Relaxed structures: ZrSnSe4

In ZrSnSe4, one Se atom in 24 (site 4 of 4) was replaced by P or Br. All runs used one cell of 36 atoms, in which the atoms and the lattice relaxed.

P substituting for Se (site 4 of 4) in ZrSnSe4 (Cmc21), 1 in 24, relaxed in r2SCAN+D3(BJ):
36
Lattice="-5.7138 7.6443 -0.0476 5.7138 7.6443 -0.0476 0 0.0692 -10.8283" pbc="T T T"
Se -3.809 9.196 -9.053
Se -0.005 9.188 -9.046
Se 3.815 9.188 -9.046
Sn -0.012 4.424 -8.699
Sn 1.905 12.044 -8.715
Sn -1.892 12.069 -8.746
Se -1.924 6.135 -8.197
Se 1.905 6.13 -8.217
Se 0.02 13.779 -8.244
Se -1.902 11.187 -6.256
Se -0.003 3.543 -6.209
Se 1.905 11.137 -6.233
P -3.809 7.242 -5.561
Se 0.015 7.387 -5.58
Se 3.794 7.387 -5.58
Zr 1.905 5.395 -5.461
Zr 0.039 13.082 -5.487
Zr -1.943 5.438 -5.439
Se -3.809 6.182 -3.552
Se 0.011 6.184 -3.567
Se 3.798 6.184 -3.567
Sn -1.915 3.346 -3.285
Sn 1.905 3.295 -3.31
Sn 0.01 10.99 -3.332
Se -0.01 1.605 -2.801
Se -1.894 9.25 -2.849
Se 1.905 9.265 -2.838
Se -1.903 4.145 -0.753
Se 1.905 4.143 -0.782
Se -0.001 11.789 -0.8
Se -3.809 7.93 -0.252
Se 0 7.928 -0.244
Se 3.809 7.928 -0.244
Zr -1.907 9.916 -0.094
Zr 1.905 9.918 -0.078
Zr 0.003 2.272 -0.046

P substituting for Se (site 4 of 4) in ZrSnSe4 (Cmc21), 1 in 24, relaxed in rVV10:
36
Lattice="-5.7972 7.6521 -0.0602 5.7972 7.6521 -0.0602 0 0.0859 -11.0317" pbc="T T T"
Se -3.865 9.208 -9.245
Se -0.007 9.198 -9.238
Se 3.872 9.198 -9.238
Sn -0.014 4.467 -8.881
Sn -1.919 12.119 -8.941
Sn 1.932 12.091 -8.908
Se 1.932 6.212 -8.35
Se 0.022 13.87 -8.387
Se -1.955 6.218 -8.326
Se 1.932 11.148 -6.362
Se -1.928 11.199 -6.389
Se -0.004 3.547 -6.329
P -3.865 7.296 -5.67
Se 0.015 7.446 -5.693
Se 3.85 7.446 -5.693
Zr 1.932 5.422 -5.582
Zr -1.976 5.472 -5.552
Zr 0.043 13.124 -5.613
Se -3.865 6.208 -3.622
Se 0.012 6.204 -3.64
Se 3.853 6.204 -3.64
Sn -1.94 3.336 -3.365
Sn 1.932 3.28 -3.395
Sn 0.008 10.988 -3.425
Se -1.922 9.205 -2.897
Se 1.932 9.224 -2.887
Se -0.01 1.553 -2.837
Se -1.931 4.159 -0.765
Se 1.932 4.157 -0.797
Se -0.002 11.811 -0.826
Se -3.865 7.89 -0.286
Se 0 7.888 -0.278
Se 3.865 7.888 -0.278
Zr 0.004 2.255 -0.065
Zr -1.936 9.907 -0.125
Zr 1.932 9.909 -0.108

Br substituting for Se (site 4 of 4) in ZrSnSe4 (Cmc21), 1 in 24, relaxed in r2SCAN+D3(BJ):
36
Lattice="-5.6862 7.6501 -0.1065 5.6862 7.6501 -0.1065 0 0.1554 -10.901" pbc="T T T"
Se -3.791 9.18 -9.266
Se 0.013 9.224 -9.231
Se 3.778 9.224 -9.231
Sn 1.895 12.137 -8.922
Sn -1.901 12.054 -8.843
Sn 0.006 4.404 -8.737
Se -0.032 13.816 -8.408
Se 1.895 6.14 -8.254
Se -1.863 6.165 -8.301
Se 1.895 11.304 -6.394
Se -1.834 11.296 -6.293
Se -0.061 3.646 -6.187
Br -3.791 7.64 -6.021
Se 0 7.472 -5.643
Se 3.791 7.472 -5.643
Zr 0.076 13.212 -5.588
Zr 1.895 5.461 -5.477
Zr -1.971 5.562 -5.481
Se -0.01 6.28 -3.621
Se 3.801 6.28 -3.621
Se -3.791 5.816 -3.458
Sn 0.029 11.091 -3.402
Sn -1.924 3.44 -3.295
Sn 1.895 3.373 -3.299
Se -1.898 9.304 -2.956
Se 1.895 9.331 -2.975
Se 0.003 1.654 -2.85
Se -0.03 11.78 -0.857
Se -1.865 4.13 -0.75
Se 1.895 4.138 -0.753
Se -3.791 7.878 -0.424
Se 0.007 7.896 -0.367
Se 3.783 7.896 -0.367
Zr -1.907 9.877 -0.179
Zr 1.895 9.909 -0.192
Zr 0.012 2.227 -0.072

Br substituting for Se (site 4 of 4) in ZrSnSe4 (Cmc21), 1 in 24, relaxed in rVV10:
36
Lattice="-5.7701 7.6488 -0.1277 5.7701 7.6488 -0.1277 0 0.1826 -11.1144" pbc="T T T"
Se -3.847 9.152 -9.492
Se 0.015 9.208 -9.455
Se 3.832 9.208 -9.455
Sn 1.923 12.166 -9.127
Sn -1.928 12.07 -9.044
Sn 0.005 4.422 -8.917
Se -0.037 13.884 -8.574
Se -1.886 6.235 -8.446
Se 1.923 6.205 -8.402
Se 1.923 11.326 -6.525
Se -1.854 11.303 -6.423
Se -0.07 3.655 -6.295
Br -3.847 7.731 -6.166
Se 0.006 7.54 -5.776
Se 3.841 7.54 -5.776
Zr 0.079 13.265 -5.727
Zr 1.923 5.491 -5.608
Zr -2.002 5.616 -5.6
Se -0.002 6.318 -3.706
Se 3.848 6.318 -3.706
Se -3.847 5.899 -3.541
Sn 0.019 11.093 -3.5
Sn -1.942 3.445 -3.372
Sn 1.923 3.376 -3.375
Se -1.933 9.255 -3.026
Se 1.923 9.299 -3.041
Se 0.009 1.607 -2.898
Se -0.033 11.782 -0.882
Se -1.89 4.133 -0.754
Se 1.923 4.139 -0.754
Se -3.847 7.809 -0.498
Se 0.009 7.831 -0.431
Se 3.837 7.831 -0.431
Zr -1.937 9.839 -0.226
Zr 1.923 9.88 -0.237
Zr 0.014 2.19 -0.098
